Relaxed structures: TiNbCN

One point defect at a time was put into TiNbCN: N vacancy (next to 1 Nb and 4 Ti); Nb vacancy (next to 5 C). The perfect cell has 36 atoms. Its lattice was held, and the atoms relaxed.

TiNbCN (P-6m2), relaxed in r2SCAN+rVV10:
{"group": "P-6m2", "cell": {"a": 3.61, "c": 12.929}, "sites": [["C", "1d", "1/3", "2/3", 0.5], ["C", "2i", "2/3", "1/3", 0.3268], ["N", "1e", "2/3", "1/3", 0], ["N", "2h", "1/3", "2/3", 0.1595], ["Nb", "1f", "2/3", "1/3", 0.5], ["Nb", "2h", "1/3", "2/3", 0.3272], ["Ti", "1c", "1/3", "2/3", 0], ["Ti", "2i", "2/3", "1/3", 0.1604]]}

A neutral N vacancy (next to 1 Nb and 4 Ti) in TiNbCN (P-6m2), 36-atom cell, relaxed in r2SCAN:
{"group": "P31m", "cell": {"a": 6.265, "c": 12.945}, "sites": [["C", "1a", 0, 0, 0.6475], ["C", "2b", "1/3", "2/3", 0.6475], ["C", "3c", 0, 0.6672, 0.8207], ["C", "3c", 0, 0.6708, 0.4728], ["N", "1a", 0, 0, 0.9878], ["N", "2b", "1/3", "2/3", 0.3071], ["N", "2b", "1/3", "2/3", 0.9881], ["N", "3c", 0, 0.6724, 0.1482], ["Nb", "1a", 0, 0, 0.4815], ["Nb", "1a", 0, 0, 0.8195], ["Nb", "2b", "1/3", "2/3", 0.4745], ["Nb", "2b", "1/3", "2/3", 0.82], ["Nb", "3c", 0, 0.6642, 0.6464], ["Ti", "1a", 0, 0, 0.143], ["Ti", "2b", "1/3", "2/3", 0.1485], ["Ti", "3c", 0, 0.6526, 0.3076], ["Ti", "3c", 0, 0.6641, 0.9885]]}

A neutral N vacancy (next to 1 Nb and 4 Ti) in TiNbCN (P-6m2), 36-atom cell, relaxed in PBEsol:
{"group": "P31m", "cell": {"a": 6.235, "c": 12.833}, "sites": [["C", "1a", 0, 0, 0.6476], ["C", "2b", "1/3", "2/3", 0.6475], ["C", "3c", 0, 0.6672, 0.8205], ["C", "3c", 0, 0.6709, 0.473], ["N", "1a", 0, 0, 0.9874], ["N", "2b", "1/3", "2/3", 0.3074], ["N", "2b", "1/3", "2/3", 0.9878], ["N", "3c", 0, 0.673, 0.1483], ["Nb", "1a", 0, 0, 0.4813], ["Nb", "1a", 0, 0, 0.8197], ["Nb", "2b", "1/3", "2/3", 0.4745], ["Nb", "2b", "1/3", "2/3", 0.8201], ["Nb", "3c", 0, 0.6643, 0.6465], ["Ti", "1a", 0, 0, 0.1423], ["Ti", "2b", "1/3", "2/3", 0.1484], ["Ti", "3c", 0, 0.6513, 0.3076], ["Ti", "3c", 0, 0.6639, 0.9883]]}

A neutral N vacancy (next to 1 Nb and 4 Ti) in TiNbCN (P-6m2), 36-atom cell, relaxed in r2SCAN+rVV10:
{"group": "P31m", "cell": {"a": 6.253, "c": 12.929}, "sites": [["C", "1a", 0, 0, 0.6475], ["C", "2b", "1/3", "2/3", 0.6475], ["C", "3c", 0, 0.6672, 0.8207], ["C", "3c", 0, 0.6708, 0.4728], ["N", "1a", 0, 0, 0.9877], ["N", "2b", "1/3", "2/3", 0.3071], ["N", "2b", "1/3", "2/3", 0.9881], ["N", "3c", 0, 0.6723, 0.1482], ["Nb", "1a", 0, 0, 0.4813], ["Nb", "1a", 0, 0, 0.8195], ["Nb", "2b", "1/3", "2/3", 0.4745], ["Nb", "2b", "1/3", "2/3", 0.82], ["Nb", "3c", 0, 0.6642, 0.6464], ["Ti", "1a", 0, 0, 0.1432], ["Ti", "2b", "1/3", "2/3", 0.1485], ["Ti", "3c", 0, 0.6533, 0.3076], ["Ti", "3c", 0, 0.6642, 0.9885]]}

A neutral Nb vacancy (next to 5 C) in TiNbCN (P-6m2), 36-atom cell, relaxed in r2SCAN:
{"group": "P-62m", "cell": {"a": 6.265, "c": 12.945}, "sites": [["C", "2e", 0, 0, 0.3239], ["C", "3g", 0, 0.3398, 0.5], ["C", "4h", "1/3", "2/3", 0.3287], ["N", "1a", 0, 0, 0], ["N", "2c", "1/3", "2/3", 0], ["N", "6i", 0, 0.3322, 0.1605], ["Nb", "2d", "1/3", "2/3", 0.5], ["Nb", "6i", 0, 0.3275, 0.3326], ["Ti", "2e", 0, 0, 0.1577], ["Ti", "3f", 0, 0.3354, 0], ["Ti", "4h", "1/3", "2/3", 0.1626]]}

A neutral Nb vacancy (next to 5 C) in TiNbCN (P-6m2), 36-atom cell, relaxed in PBEsol:
{"group": "P-62m", "cell": {"a": 6.235, "c": 12.833}, "sites": [["C", "2e", 0, 0, 0.3254], ["C", "3g", 0, 0.3371, 0.5], ["C", "4h", "1/3", "2/3", 0.3287], ["N", "1a", 0, 0, 0], ["N", "2c", "1/3", "2/3", 0], ["N", "6i", 0, 0.3318, 0.1606], ["Nb", "2d", "1/3", "2/3", 0.5], ["Nb", "6i", 0, 0.3281, 0.3315], ["Ti", "2e", 0, 0, 0.1581], ["Ti", "3f", 0, 0.3351, 0], ["Ti", "4h", "1/3", "2/3", 0.1624]]}

A neutral Nb vacancy (next to 5 C) in TiNbCN (P-6m2), 36-atom cell, relaxed in r2SCAN+rVV10:
{"group": "P-62m", "cell": {"a": 6.253, "c": 12.929}, "sites": [["C", "2e", 0, 0, 0.324], ["C", "3g", 0, 0.3383, 0.5], ["C", "4h", "1/3", "2/3", 0.3287], ["N", "1a", 0, 0, 0], ["N", "2c", "1/3", "2/3", 0], ["N", "6i", 0, 0.3322, 0.1605], ["Nb", "2d", "1/3", "2/3", 0.5], ["Nb", "6i", 0, 0.3275, 0.3325], ["Ti", "2e", 0, 0, 0.1577], ["Ti", "3f", 0, 0.3354, 0], ["Ti", "4h", "1/3", "2/3", 0.1625]]}
